Relaxed structures: RuCS

Biaxial strain was applied to RuCS in the (100) plane. Positive strain is tensile. Indices refer to the conventional cell of the ordered crystal (Pmn21). The atoms and the rest of the lattice relaxed, so that the only stress is the imposed one.

RuCS (Pmn21), -1.2% biaxial strain in the (100) plane, relaxed in PBE (VASP):
{"group": "Pmn2_1", "cell": {"a": 2.877, "b": 5.375, "c": 4.537}, "sites": [["C", "2a", 0, 0.373, 0.1501], ["Ru", "2a", 0, 0.727, 0.9871], ["S", "2a", 0, 0.1542, 0.8627]]}

RuCS (Pmn21), -2.4% biaxial strain in the (100) plane, relaxed in PBE (VASP):
{"group": "Pmn2_1", "cell": {"a": 2.906, "b": 5.31, "c": 4.482}, "sites": [["C", "2a", 0, 0.3702, 0.1515], ["Ru", "2a", 0, 0.7273, 0.9863], ["S", "2a", 0, 0.1526, 0.8622]]}

RuCS (Pmn21), -3.6% biaxial strain in the (100) plane, relaxed in PBE (VASP):
{"group": "Pmn2_1", "cell": {"a": 2.942, "b": 5.245, "c": 4.426}, "sites": [["C", "2a", 0, 0.3666, 0.1531], ["Ru", "2a", 0, 0.7264, 0.9858], ["S", "2a", 0, 0.1507, 0.8612]]}

RuCS (Pmn21), -3.6% biaxial strain in the (100) plane, other dimensions held, relaxed in PBE (VASP):
{"group": "Pmn2_1", "cell": {"a": 2.855, "b": 5.245, "c": 4.426}, "sites": [["C", "2a", 0, 0.3702, 0.1516], ["Ru", "2a", 0, 0.7283, 0.9856], ["S", "2a", 0, 0.1514, 0.8629]]}
